Computed properties of In2GaAlSb2AsP (Cm)

In2GaAlSb2AsP was derived from In2GaAlAs4 (Cm; itself made from InAs by substitution) by replacing 25% of the As by P in an ordered pattern, then replacing 66.7% of the As by Sb in an ordered pattern.

Structure relaxed by r2SCAN in our DFT code. Relaxed separately: the hybrid HSE06 (our DFT code) and PBEsol (our DFT code).

Computing times, on virtual CPUs of a shared AMD EPYC server
Method | k-points | One run
r2SCAN (our DFT code) | 6×6×4 | 93 s on 1 CPU
PBEsol (our DFT code) | 6×6×4 | 58 s on 1 CPU
HSE06 (our DFT code) | 4×4×2 | 1.8 min on 1 CPU
One run is the wall time to compute the 8-atom cell from scratch, at fixed geometry with those k-points, plus any analysis of its bands, orbitals and charges, which differs between methods. Semilocal runs correct the energies, forces and stresses of HSE06 (our DFT code) for a coarse k-mesh, and a single run's time leaves them out.

Spin-orbit coupling is left out of the properties listed below, though the crystal holds Sb. The formation energy's elemental references include orthorhombic P. The HSE06 k-mesh is coarse, which can put its gap about 0.05 eV off.

Band gap (eV): r2SCAN gives 0.66, HSE06 gives 0.98, PBEsol gives 0.24
Formation energy (eV/atom): r2SCAN gives −0.327, HSE06 gives −0.319, PBEsol gives −0.172
Volume per atom (Å³): r2SCAN gives 27.94, HSE06 gives 27.92, PBEsol gives 27.60
Bulk modulus (GPa): PBEsol gives 57

In r2SCAN the gap is direct. Local-orbital vdW-DF in the program SIESTA disagrees on the volume per atom, giving 30.75 Å³.

At 0 K, r2SCAN finds no imaginary vibration at the zone centre.

The crystal is monoclinic (Cm). Its primitive cell in fractional coordinates:
a, b, c = 7.407, 7.407, 7.43 Å; α, β, γ = 99.15°, 99.15°, 33.79°
Al 0.3073 0.3073 0.4572
Ga 0.0664 0.0664 0.7036
P 0.0035 0.0035 0.9817
Sb 0.7556 0.7556 0.2583
Sb 0.4981 0.4981 0.5171
As 0.244 0.244 0.7441
In 0.5553 0.5553 0.1679
In 0.8198 0.8198 0.9201